Computed properties of Ta3NbAsBi3 (Cm)

Ta3NbAsBi3 was derived from Nb4AsP3 (Cm; itself made from NbP by substitution) by replacing 75% of the Nb by Ta in an ordered pattern, then replacing P by Bi.

How was it computed?
r2SCAN: meta-GGA DFT (our DFT code), gave the structure
HSE06: hybrid DFT (our DFT code), at the r2SCAN geometry
PBEsol: plane-wave DFT (our DFT code), relaxed for itself
PET-OMAD-S: machine-learned potential, relaxed for itself

Computing times, on virtual CPUs of a shared AMD EPYC server
Method | k-points | One run
r2SCAN (our DFT code) | 11×11×6 | 2.7 min on 2 CPUs
r2SCAN (VASP) | 11×11×6 | not given
PBEsol (our DFT code) | 11×11×6 | 3.1 min on 1 CPU
MS1 (VASP) | 11×11×6 | not given
r2SCAN+SOC (our DFT code) | 11×11×6 | 2.1 min on 6 CPUs
HSE06 (our DFT code) | 10×10×6 | 90 s on 16 CPUs
HISS (our DFT code) | 6×6×3 | 60 s on 4 CPUs
PET-OMAD-S | n/a | under 1 s on 1 CPU
One run is the wall time to compute the 8-atom cell from scratch, at fixed geometry with those k-points, plus any analysis of its bands, orbitals and charges, which differs between methods.

HSE06 tends to make a metal's bands too wide and its moments too large, so a GGA is often nearer to measurement. The density of states is a broadened average over interpolated bands, and can be 20% or more from the value at the Fermi level itself.

Where are the atoms?
The crystal is monoclinic (Cm). Its primitive cell in extended XYZ format, in Å:
8
Lattice="0 -3.6827 0 -6.4759 1.8413 0.0623 2.0989 0 -7.2387" pbc="T T T"
Bi -0.861 0 -0.266
Bi -3.917 -1.841 -1.161
Bi -2.955 -1.841 -4.778
As -0.021 0 -3.922
Ta 0.483 -1.841 -2.132
Ta -2.302 0 -2.706
Ta 1.326 -1.841 -5.203
Nb -1.292 0 -6.197

What does the calculation predict?
Formation energy (eV/atom): r2SCAN gives 0.195, PBEsol gives 0.173, PET-OMAD-S gives 0.157
Volume per atom (Å³): r2SCAN gives 21.52, PBEsol gives 21.03, PET-OMAD-S gives 21.07
Bulk modulus (GPa): PET-OMAD-S gives 128
Density of states at E_F (states/eV per atom): r2SCAN gives 0.32, HSE06 gives 0.25, PBEsol gives 0.33

It has no band gap in r2SCAN, and the states at the Fermi level are mainly Ta d and Nb d. It has none in HSE06 either.

What is known of its stability?
At 0 K, PET-OMAD-S finds no imaginary vibration in a supercell of 32 atoms. In r2SCAN it is unstable against its elements.